Relaxed structures: Ni5Ge

In Ni5Ge, every Ni atom was replaced by Pd or Pt. Each began in the structure of Ni5Ge, and the atoms and the lattice relaxed within its symmetry.

Ni5Ge (C2/m), spin-polarized, relaxed in BEEF-vdW (VASP):
{"group": "C2/m", "cell": {"a": 7.836, "b": 3.621, "c": 5.034, "beta": 106.84}, "sites": [["Ge", "2c", 0, 0, 0.5], ["Ni", "2a", 0, 0, 0], ["Ni", "4i", 0.1662, 0.5, 0.8369], ["Ni", "4i", 0.1669, 0.5, 0.3317]]}

Ni5Ge (C2/m), spin-polarized, relaxed in HSE06 (our DFT code) (doubtful):
{"group": "C2/m", "cell": {"a": 7.844, "b": 3.549, "c": 5.088, "beta": 106.0}, "sites": [["Ge", "2c", 0, 0, 0.5], ["Ni", "2a", 0, 0, 0], ["Ni", "4i", 0.1633, 0.5, 0.8355], ["Ni", "4i", 0.1684, 0.5, 0.3326]]}

Pt5Ge (C2/m), relaxed in r2SCAN (our DFT code):
{"group": "C2/m", "cell": {"a": 8.857, "b": 4.089, "c": 5.589, "beta": 114.47}, "sites": [["Ge", "2c", 0, 0, 0.5], ["Pt", "2a", 0, 0, 0], ["Pt", "4i", 0.1378, 0.5, 0.8006], ["Pt", "4i", 0.1947, 0.5, 0.3205]]}

Pt5Ge (C2/m), relaxed in BEEF-vdW (VASP):
{"group": "C2/m", "cell": {"a": 9.165, "b": 4.316, "c": 5.55, "beta": 119.16}, "sites": [["Ge", "2c", 0, 0, 0.5], ["Pt", "2a", 0, 0, 0], ["Pt", "4i", 0.142, 0.5, 0.7925], ["Pt", "4i", 0.1898, 0.5, 0.3194]]}

Pd5Ge (C2/m), held on the lattice of Ni5Ge, relaxed in r2SCAN (our DFT code):
{"group": "C2/m", "cell": {"a": 7.764, "b": 3.553, "c": 4.955, "beta": 107.44}, "sites": [["Ge", "2c", 0, 0, 0.5], ["Pd", "2a", 0, 0, 0], ["Pd", "4i", 0.1634, 0.5, 0.8281], ["Pd", "4i", 0.1676, 0.5, 0.336]]}

Pd5Ge (C2/m), held on the lattice of Ni5Ge, relaxed in PBEsol (our DFT code):
{"group": "C2/m", "cell": {"a": 7.696, "b": 3.547, "c": 4.938, "beta": 107.03}, "sites": [["Ge", "2c", 0, 0, 0.5], ["Pd", "2a", 0, 0, 0], ["Pd", "4i", 0.1638, 0.5, 0.8291], ["Pd", "4i", 0.1675, 0.5, 0.3363]]}

Pd5Ge (C2/m), held on the lattice of Ni5Ge, relaxed in BEEF-vdW (VASP):
{"group": "C2/m", "cell": {"a": 7.836, "b": 3.621, "c": 5.034, "beta": 106.84}, "sites": [["Ge", "2c", 0, 0, 0.5], ["Pd", "2a", 0, 0, 0], ["Pd", "4i", 0.1637, 0.5, 0.8291], ["Pd", "4i", 0.1675, 0.5, 0.3366]]}

Pd5Ge (C2/m), held on the lattice of Ni5Ge, relaxed in HSE06 (our DFT code):
{"group": "C2/m", "cell": {"a": 7.845, "b": 3.549, "c": 5.089, "beta": 105.99}, "sites": [["Ge", "2c", 0, 0, 0.5], ["Pd", "2a", 0, 0, 0], ["Pd", "4i", 0.1636, 0.5, 0.3388], ["Pd", "4i", 0.1659, 0.5, 0.8304]]}
